Relaxed structures: IrSi

Superlattices of IrSi and RhSi were built with (100) interfaces. Each has n planes of Ir and then n of Rh, and n was varied. Each stands free: its atoms and lattice relaxed, so the two kinds of layer share one in-plane lattice. The two pure crystals are given unstrained, in the same structure.

IrSi (Pnma), relaxed in SG4 (VASP):
{"group": "Pnma", "cell": {"a": 5.544, "b": 3.185, "c": 6.309}, "sites": [["Ir", "4c", 0.0041, 0.25, 0.796], ["Si", "4c", 0.1823, 0.25, 0.4398]]}

IrRhSi2 (P21/m), 1 + 1 superlattice, relaxed in PBEsol (VASP):
{"group": "P2_1/m", "cell": {"a": 5.551, "b": 3.12, "c": 6.345, "beta": 90.24}, "sites": [["Ir", "2e", 0.0034, 0.25, 0.2039], ["Rh", "2e", 0.4966, 0.75, 0.7028], ["Si", "2e", 0.1867, 0.25, 0.5574], ["Si", "2e", 0.318, 0.75, 0.0589]]}

IrRhSi2 (P21/m), 1 + 1 superlattice, relaxed in SG4 (VASP):
{"group": "P2_1/m", "cell": {"a": 5.555, "b": 3.089, "c": 6.365, "beta": 90.26}, "sites": [["Ir", "2e", 0.0033, 0.25, 0.2035], ["Rh", "2e", 0.4966, 0.75, 0.7023], ["Si", "2e", 0.1865, 0.25, 0.556], ["Si", "2e", 0.3184, 0.75, 0.0574]]}

IrRhSi2 (Pmn21), 2 + 2 superlattice, relaxed in PBEsol (VASP):
{"group": "Pmn2_1", "cell": {"a": 3.116, "b": 11.097, "c": 6.355}, "sites": [["Ir", "2a", 0, 0.1243, 0.7029], ["Ir", "2a", 0, 0.8724, 0.7945], ["Rh", "2a", 0, 0.3745, 0.7989], ["Rh", "2a", 0, 0.6228, 0.7038], ["Si", "2a", 0, 0.0339, 0.0555], ["Si", "2a", 0, 0.2856, 0.4427], ["Si", "2a", 0, 0.5318, 0.06], ["Si", "2a", 0, 0.7801, 0.4418]]}

IrRhSi2 (Pmn21), 2 + 2 superlattice, relaxed in SG4 (VASP):
{"group": "Pmn2_1", "cell": {"a": 3.089, "b": 11.102, "c": 6.371}, "sites": [["Ir", "2a", 0, 0.1243, 0.7025], ["Ir", "2a", 0, 0.8724, 0.7948], ["Rh", "2a", 0, 0.3744, 0.7993], ["Rh", "2a", 0, 0.6227, 0.7034], ["Si", "2a", 0, 0.034, 0.0543], ["Si", "2a", 0, 0.2857, 0.4439], ["Si", "2a", 0, 0.532, 0.0588], ["Si", "2a", 0, 0.7803, 0.443]]}

RhSi (Pnma), relaxed in r2SCAN (VASP):
{"group": "Pnma", "cell": {"a": 5.545, "b": 3.091, "c": 6.384}, "sites": [["Rh", "4c", 0.002, 0.25, 0.7974], ["Si", "4c", 0.1837, 0.25, 0.4432]]}

RhSi (Pnma), relaxed in PBEsol (VASP):
{"group": "Pnma", "cell": {"a": 5.536, "b": 3.061, "c": 6.372}, "sites": [["Rh", "4c", 0.0032, 0.25, 0.7981], ["Si", "4c", 0.185, 0.25, 0.4439]]}

RhSi (Pnma), relaxed in SG4 (VASP):
{"group": "Pnma", "cell": {"a": 5.538, "b": 3.04, "c": 6.383}, "sites": [["Rh", "4c", 0.0032, 0.25, 0.7985], ["Si", "4c", 0.1845, 0.25, 0.445]]}
